Relaxed structures: Ge2H12B2N2

In Ge2H12B2N2, every B atom was replaced by Al, Ga or In. Each began in the structure of Ge2H12B2N2, and the atoms and the lattice relaxed within its symmetry.

Ge2H12Al2N2 (P21/c), relaxed in r2SCAN+rVV10:
{"group": "P2_1/c", "cell": {"a": 4.749, "b": 7.417, "c": 13.09, "beta": 107.04}, "sites": [["Al", "4e", 0.3143, 0.031, 0.3343], ["Ge", "4e", 0.482, 0.7474, 0.4383], ["H", "4e", 0.0132, 0.5682, 0.1592], ["H", "4e", 0.1989, 0.1781, 0.0289], ["H", "4e", 0.2276, 0.6912, 0.0776], ["H", "4e", 0.2914, 0.5782, 0.4031], ["H", "4e", 0.3496, 0.0236, 0.2165], ["H", "4e", 0.4792, 0.6587, 0.6218], ["N", "4e", 0.4422, 0.7198, 0.0831]]}

Ge2H12Al2N2 (P21/c), relaxed in rVV10:
{"group": "P2_1/c", "cell": {"a": 4.745, "b": 7.448, "c": 13.139, "beta": 106.91}, "sites": [["Al", "4e", 0.3154, 0.0336, 0.3316], ["Ge", "4e", 0.4778, 0.7464, 0.4354], ["H", "4e", 0.0128, 0.5724, 0.1626], ["H", "4e", 0.1986, 0.1763, 0.0293], ["H", "4e", 0.219, 0.6898, 0.0769], ["H", "4e", 0.2856, 0.575, 0.4023], ["H", "4e", 0.3563, 0.0255, 0.2148], ["H", "4e", 0.4702, 0.6581, 0.6208], ["N", "4e", 0.4354, 0.7191, 0.0829]]}

Ge2H12Ga2N2 (P21/c), relaxed in rVV10:
{"group": "P2_1/c", "cell": {"a": 4.76, "b": 7.452, "c": 13.078, "beta": 108.02}, "sites": [["Ga", "4e", 0.2948, 0.0219, 0.3279], ["Ge", "4e", 0.4674, 0.7467, 0.4354], ["H", "4e", 0.0233, 0.5762, 0.1691], ["H", "4e", 0.2019, 0.1891, 0.0314], ["H", "4e", 0.2216, 0.6849, 0.078], ["H", "4e", 0.2869, 0.5709, 0.4007], ["H", "4e", 0.3498, 0.0207, 0.2152], ["H", "4e", 0.4767, 0.6639, 0.6236], ["N", "4e", 0.4354, 0.7164, 0.0822]]}
